Relaxed structures: MgAg3

Films of MgAg3 with (100) faces were cut to different thicknesses. Each has the bulk's composition, and bare surfaces. The in-plane lattice was held at the bulk's, and all atoms relaxed.

MgAg3 (I4/mmm), relaxed in r2SCAN:
{"group": "I4/mmm", "cell": {"a": 4.14, "c": 16.27}, "sites": [["Ag", "4c", 0, 0.5, 0], ["Ag", "4d", 0, 0.5, 0.25], ["Ag", "4e", 0, 0, 0.3762], ["Mg", "4e", 0, 0, 0.1264]]}

MgAg3 (I4/mmm), relaxed in PBEsol:
{"group": "I4/mmm", "cell": {"a": 4.097, "c": 16.152}, "sites": [["Ag", "4c", 0, 0.5, 0], ["Ag", "4d", 0, 0.5, 0.25], ["Ag", "4e", 0, 0, 0.3764], ["Mg", "4e", 0, 0, 0.1265]]}

The (100) surface of MgAg3 (I4/mmm), 4.1 Å film, relaxed in r2SCAN:
16
Lattice="16.2717 0 0 0 4.1397 0 0 0 15.0329" pbc="T T F"
Mg 6.132 2.07 6.418
Mg 10.139 2.07 6.418
Ag 0 0 6.515
Ag 4.01 0 6.549
Ag 12.262 0 6.549
Ag 2.036 2.07 6.52
Ag 14.236 2.07 6.52
Ag 8.136 0 6.563
Ag 6.1 0 8.513
Ag 10.172 0 8.513
Ag 0 2.07 8.47
Ag 4.126 2.07 8.484
Ag 8.136 2.07 8.518
Ag 12.145 2.07 8.484
Mg 2.003 0 8.615
Mg 14.268 0 8.615

The (100) surface of MgAg3 (I4/mmm), 4.1 Å film, relaxed in PBEsol:
16
Lattice="16.152 0 0 0 4.0968 0 0 0 15.0329" pbc="T T F"
Mg 6.054 2.048 6.39
Mg 10.098 2.048 6.39
Ag 8.076 0 6.506
Ag 0 0 6.59
Ag 3.951 0 6.56
Ag 12.201 0 6.56
Ag 2.002 2.048 6.575
Ag 14.15 2.048 6.575
Ag 8.076 2.048 8.443
Ag 6.074 0 8.458
Ag 10.078 0 8.458
Ag 0 2.048 8.527
Ag 4.125 2.048 8.473
Ag 12.027 2.048 8.473
Mg 2.022 0 8.643
Mg 14.13 0 8.643

The (100) surface of MgAg3 (I4/mmm), 6.1 Å film, relaxed in r2SCAN:
24
Lattice="16.2717 0 0 0 4.1397 0 0 0 17.0659" pbc="T T F"
Mg 6.084 2.07 6.449
Mg 10.188 2.07 6.449
Ag 0 0 6.524
Ag 4.011 0 6.546
Ag 12.261 0 6.546
Ag 2.027 2.07 6.525
Ag 14.245 2.07 6.525
Ag 8.136 0 6.556
Mg 2.015 0 8.533
Ag 6.095 0 8.533
Ag 10.177 0 8.533
Mg 14.257 0 8.533
Ag 0 2.07 8.533
Ag 4.081 2.07 8.533
Ag 8.136 2.07 8.533
Ag 12.191 2.07 8.533
Ag 0 0 10.542
Ag 4.011 0 10.52
Ag 8.136 0 10.51
Ag 12.261 0 10.52
Ag 2.027 2.07 10.541
Ag 14.245 2.07 10.541
Mg 6.084 2.07 10.617
Mg 10.188 2.07 10.617

The (100) surface of MgAg3 (I4/mmm), 6.1 Å film, relaxed in PBEsol:
24
Lattice="16.152 0 0 0 4.0968 0 0 0 17.0659" pbc="T T F"
Ag 0 0 6.539
Ag 2.002 2.048 6.54
Mg 6.029 2.048 6.464
Mg 10.123 2.048 6.464
Ag 14.15 2.048 6.54
Ag 3.972 0 6.57
Ag 8.076 0 6.58
Ag 12.18 0 6.57
Mg 1.995 0 8.533
Ag 6.05 0 8.533
Ag 10.102 0 8.533
Mg 14.157 0 8.533
Ag 0 2.048 8.533
Ag 4.048 2.048 8.533
Ag 8.076 2.048 8.533
Ag 12.104 2.048 8.533
Ag 0 0 10.527
Ag 3.972 0 10.496
Ag 8.076 0 10.486
Ag 12.18 0 10.496
Ag 2.002 2.048 10.526
Ag 14.15 2.048 10.526
Mg 6.029 2.048 10.602
Mg 10.123 2.048 10.602

The (100) surface of MgAg3 (I4/mmm), 8.1 Å film, relaxed in r2SCAN:
32
Lattice="16.2717 0 0 0 4.1397 0 0 0 19.0988" pbc="T T F"
Mg 6.082 2.07 6.397
Mg 10.189 2.07 6.397
Ag 4.016 0 6.524
Ag 8.136 0 6.477
Ag 12.256 0 6.524
Ag 2.02 2.07 6.529
Ag 14.252 2.07 6.529
Ag 0 0 6.565
Ag 6.104 0 8.468
Ag 10.168 0 8.468
Ag 4.075 2.07 8.523
Ag 8.136 2.07 8.466
Ag 12.197 2.07 8.523
Mg 2.037 0 8.558
Mg 14.234 0 8.558
Ag 0 2.07 8.578
Ag 8.136 0 10.521
Mg 6.099 2.07 10.54
Mg 10.173 2.07 10.54
Ag 0 0 10.633
Ag 4.061 0 10.576
Ag 12.211 0 10.576
Ag 2.032 2.07 10.631
Ag 14.239 2.07 10.631
Ag 8.136 2.07 12.534
Ag 6.116 0 12.57
Ag 10.156 0 12.57
Ag 0 2.07 12.621
Ag 4.12 2.07 12.575
Ag 12.152 2.07 12.575
Mg 2.054 0 12.701
Mg 14.218 0 12.701

The (100) surface of MgAg3 (I4/mmm), 10.2 Å film, relaxed in r2SCAN:
40
Lattice="16.2717 0 0 0 4.1397 0 0 0 21.1317" pbc="T T F"
Mg 6.101 2.07 6.388
Mg 10.17 2.07 6.388
Ag 0 0 6.51
Ag 4.044 0 6.5
Ag 8.136 0 6.491
Ag 12.228 0 6.5
Ag 2.04 2.07 6.493
Ag 14.232 2.07 6.493
Mg 2.05 0 8.499
Ag 6.12 0 8.485
Ag 10.152 0 8.485
Mg 14.222 0 8.499
Ag 0 2.07 8.489
Ag 4.092 2.07 8.498
Ag 8.136 2.07 8.501
Ag 12.18 2.07 8.498
Ag 0 0 10.566
Ag 4.068 0 10.566
Ag 8.136 0 10.566
Ag 12.204 0 10.566
Ag 2.021 2.07 10.566
Mg 6.087 2.07 10.566
Mg 10.185 2.07 10.566
Ag 14.25 2.07 10.566
Mg 2.05 0 12.632
Ag 6.12 0 12.646
Ag 10.152 0 12.646
Mg 14.222 0 12.632
Ag 0 2.07 12.643
Ag 4.092 2.07 12.634
Ag 8.136 2.07 12.631
Ag 12.18 2.07 12.634
Ag 0 0 14.622
Ag 4.044 0 14.631
Ag 8.136 0 14.641
Ag 12.228 0 14.631
Ag 2.04 2.07 14.639
Ag 14.232 2.07 14.639
Mg 6.101 2.07 14.744
Mg 10.17 2.07 14.744
